Relaxed structures from a DFT study of GaN (P63mc) with S on 6.25% of the N sites (2.7×10²¹ cm⁻³); periodic array of neutral dopants, at the undoped r2SCAN lattice

They can include metastable forms, forms that only their symmetry keeps from distorting, and reference structures, such as a clean host or a free molecule. Many lattices were held, and may come from another functional.

A doped cell (Ga16N15S), relaxed in r2SCAN on the undoped crystal's lattice:
{"group": "P3m1", "cell": {"a": 6.368, "c": 10.369}, "sites": [["Ga", "1a", 0, 0, 0.2497], ["Ga", "1a", 0, 0, 0.751], ["Ga", "1b", "1/3", "2/3", 0.0284], ["Ga", "1b", "1/3", "2/3", 0.4974], ["Ga", "3d", 0.3304, 0.1652, 0.4967], ["Ga", "3d", 0.332, 0.166, 0.0026], ["Ga", "3d", 0.5016, 0.0033, 0.2537], ["Ga", "3d", 0.525, 0.0501, 0.738], ["N", "1a", 0, 0, 0.064], ["N", "1a", 0, 0, 0.5626], ["N", "1b", "1/3", "2/3", 0.3085], ["N", "3d", 0.3256, 0.1628, 0.8161], ["N", "3d", 0.3312, 0.1656, 0.3114], ["N", "3d", 0.5003, 0.0006, 0.5543], ["N", "3d", 0.5028, 0.0056, 0.0666], ["S", "1b", "1/3", "2/3", 0.8108]]}
